Orthorhombic NaMnAsO4 from first principles

The starting structure is Materials Project mp-17876.

VASP relaxed the atoms and the lattice in PBE+U, with PBE PAW potentials (O, Na_pv, Mn_pv, As), a 520 eV cutoff, Gaussian smearing of 0.05 eV, U = 3.9 eV on Mn d and 2×4×4 k-points along the computed cell's own vectors. r2SCAN was run once at that geometry, with no U, from the same starting spins. The spins are collinear and spin–orbit coupling is left out, so no moment has an orbital part. An atom's moment is the part within a sphere round it, so the atoms' moments needn't add up to the cell's. In a test, such moments on V to Ni lay typically 0.2 to 0.4 μB from measured ordered moments. In a test, a search of spin orders like the one below ended with antiparallel spins for three in four known antiferromagnets, and with parallel ones for seven in eight ferromagnets.

Computing times, on virtual CPUs of a shared server
Method | k-points | Work | Runs | Total CPU time
PBE+U (VASP) | 2×4×4 | 1 cell of 28 atoms, relaxed | 6 | 3.4 h
r2SCAN (VASP) | 2×4×4 | 1 cell of 28 atoms, fixed geometry | 1 | 62 min
A total includes any relaxation, mostly from another method's geometry, and further runs for band edges, spin states, other properties or references, whose cells and meshes can differ.

The PBE+U formation energy is against the pure elements, each relaxed by the same method but with no U on Mn. It includes the fitted corrections of Wang et al. (2021) that the Materials Project uses: −0.687 eV for each O and −1.668 eV for each Mn. In a test on known compounds, such values lay typically 0.05 eV per atom from measured enthalpies, and over 0.18 in one case of ten. It doesn't show whether the crystal is stable against other compounds.

The crystal is orthorhombic (Pnma). Its 28-atom cell in POSCAR format:
NaMnAsO4
1.0
11.0067 0 0
0 6.4828 0
0 0 5.2497
O Na Mn As
16 4 4 4
Direct
0.8227 0.9565 0.2964
0.6773 0.0435 0.7964
0.1773 0.4565 0.7036
0.3227 0.5435 0.2036
0.1773 0.0435 0.7036
0.3227 0.9565 0.2036
0.8227 0.5435 0.2964
0.6773 0.4565 0.7964
0.1107 0.25 0.2311
0.3893 0.75 0.7311
0.8893 0.75 0.7689
0.6107 0.25 0.2689
0.457 0.25 0.8293
0.043 0.75 0.3293
0.543 0.75 0.1707
0.957 0.25 0.6707
0.5 0.5 0.5
0 0.5 0
0.5 0 0.5
0 0 0
0.7808 0.25 0.4952
0.7192 0.75 0.9952
0.2192 0.75 0.5048
0.2808 0.25 0.0048
0.6042 0.25 0.9432
0.8958 0.75 0.4432
0.3958 0.75 0.0568
0.1042 0.25 0.5568

Spin moments in μB, in the same order of atoms:
PBE+U: 0.00 0.00 0.00 0.00 0.00 0.00 0.00 0.00 0.01 −0.01 −0.01 0.01 0.01 −0.01 −0.01 0.01 0.00 0.00 0.00 0.00 4.64 −4.64 −4.64 4.64 0.01 −0.01 −0.01 0.01
r2SCAN: 0.00 0.00 0.00 0.00 0.00 0.00 0.00 0.00 0.02 −0.02 −0.02 0.02 0.02 −0.02 −0.02 0.02 0.00 0.00 0.00 0.00 4.57 −4.57 −4.57 4.57 0.01 −0.01 −0.01 0.01

Property | Method and value
Net spin moment of the 28-atom cell | PBE+U gives 0.00 μB, r2SCAN gives 0.00 μB
Formation energy | PBE+U gives −2.031 eV/atom
Volume | PBE+U gives 13.38 Å³ per atom

In PBE+U the state given has antiparallel spins that cancel, and a gap at the computed k-points. Its spins started with sizes of 5 μB on Mn. The crystal was first relaxed from a start with parallel spins, and two other patterns of signs were then tried at that geometry. The lower lay 10 meV per atom of Mn below the first state, so it was relaxed in its turn and is the one given. The first had parallel spins, with a net moment of 20.00 μB for this cell. An order that wasn't tried may lie lower. The relaxation kept the symmetry of the atoms and their starting spins. Any distortions of under 0.02 Å were then averaged out.

The measured lattice constant a is 10.853 Å (Ulutagay-Kartin et al., 2002), while PBE+U gives 11.007 Å. The measured lattice constant b is 6.383 Å (Ulutagay-Kartin et al., 2002), while PBE+U gives 6.483 Å. The measured lattice constant c is 5.157 Å (Ulutagay-Kartin et al., 2002), while PBE+U gives 5.250 Å.